Mn2Bi3Sb3O14 (R-3m)

The starting structure is Materials Project mp-1221942.

VASP relaxed the atoms and the lattice in PBE+U, with PBE PAW potentials (O, Mn_pv, Sb, Bi), a 520 eV cutoff, Gaussian smearing of 0.05 eV, U = 3.9 eV on Mn d and 4×4×4 k-points along the computed cell's own vectors. r2SCAN was run once at that geometry, with no U, from the same starting spins. The spins are collinear and spin–orbit coupling is left out, so no moment has an orbital part. An atom's moment is the part within a sphere round it, so the atoms' moments needn't add up to the cell's. In a test, such moments on V to Ni lay typically 0.2 to 0.4 μB from measured ordered moments. In a test, a search of spin orders like the one below ended with antiparallel spins for three in four known antiferromagnets, and with parallel ones for seven in eight ferromagnets.

Computing times, on virtual CPUs of a shared Intel Xeon server
Method | k-points | Work | Runs | Total CPU time
PBE+U (VASP) | 4×4×4 | 1 cell of 22 atoms, relaxed | 4 | 51 min
r2SCAN (VASP) | 4×4×4 | 1 cell of 22 atoms, fixed geometry | 1 | 38 min
A total includes any relaxation, mostly from another method's geometry, and further runs for band edges, spin states, other properties or references, whose cells and meshes can differ.

The PBE+U formation energy is against the pure elements, each relaxed by the same method but with no U on Mn. It includes the fitted corrections of Wang et al. (2021) that the Materials Project uses: −0.687 eV for each O and −1.668 eV for each Mn. In a test on known compounds, such values lay typically 0.05 eV per atom from measured enthalpies, and over 0.18 in one case of ten. It doesn't show whether the crystal is stable against other compounds.

Property | Method and value
Net spin moment of the 22-atom cell | PBE+U gives 0.00 μB, r2SCAN gives 0.00 μB
Formation energy | PBE+U gives −1.911 eV/atom
Volume | PBE+U gives 13.46 Å³ per atom

In PBE+U the state given has antiparallel spins that cancel, and a gap at the computed k-points. Its spins started with sizes of 5 μB on Mn. The crystal was first relaxed from a start with parallel spins, and one other pattern of signs was then tried at that geometry. That lay 4 meV per atom of Mn below the first state, so it was relaxed in its turn and is the one given. The first had parallel spins, with a net moment of 10.00 μB for this cell. So small a difference leaves the true order open. The relaxation kept the symmetry of the atoms and their starting spins. Any distortions of under 0.02 Å were then averaged out.

The crystal is trigonal (R-3m). Its 22-atom cell in JSON:
{"lattice_angstrom": [[3.7768, 2.1805, 5.9918], [-3.7768, 2.1805, 5.9918], [0.0, -4.361, 5.9918]], "species": ["O", "O", "O", "O", "O", "O", "O", "O", "O", "O", "O", "O", "O", "O", "Mn", "Mn", "Sb", "Sb", "Sb", "Bi", "Bi", "Bi"], "fractional": [[0.386, 0.386, 0.386], [0.614, 0.614, 0.614], [0.3193, 0.9171, 0.3193], [0.3193, 0.3193, 0.9171], [0.9171, 0.3193, 0.3193], [0.6807, 0.0829, 0.6807], [0.6807, 0.6807, 0.0829], [0.0829, 0.6807, 0.6807], [0.9097, 0.3527, 0.9097], [0.9097, 0.9097, 0.3527], [0.3527, 0.9097, 0.9097], [0.0903, 0.6473, 0.0903], [0.0903, 0.0903, 0.6473], [0.6473, 0.0903, 0.0903], [0.0, 0.0, 0.0], [0.5, 0.5, 0.5], [0.0, 0.5, 0.0], [0.0, 0.0, 0.5], [0.5, 0.0, 0.0], [0.5, 0.0, 0.5], [0.5, 0.5, 0.0], [0.0, 0.5, 0.5]]}

Spin moments in μB, in the same order of atoms:
PBE+U: 0.00 0.00 0.00 0.00 0.00 0.00 0.00 0.00 0.01 0.01 0.01 0.01 0.01 0.01 4.60 −4.63 0.01 0.01 0.01 0.00 0.00 0.00
r2SCAN: −0.02 −0.02 −0.01 −0.01 −0.01 −0.01 −0.01 −0.01 0.02 0.02 0.02 0.02 0.02 0.02 4.50 −4.55 0.01 0.01 0.01 0.00 0.00 0.00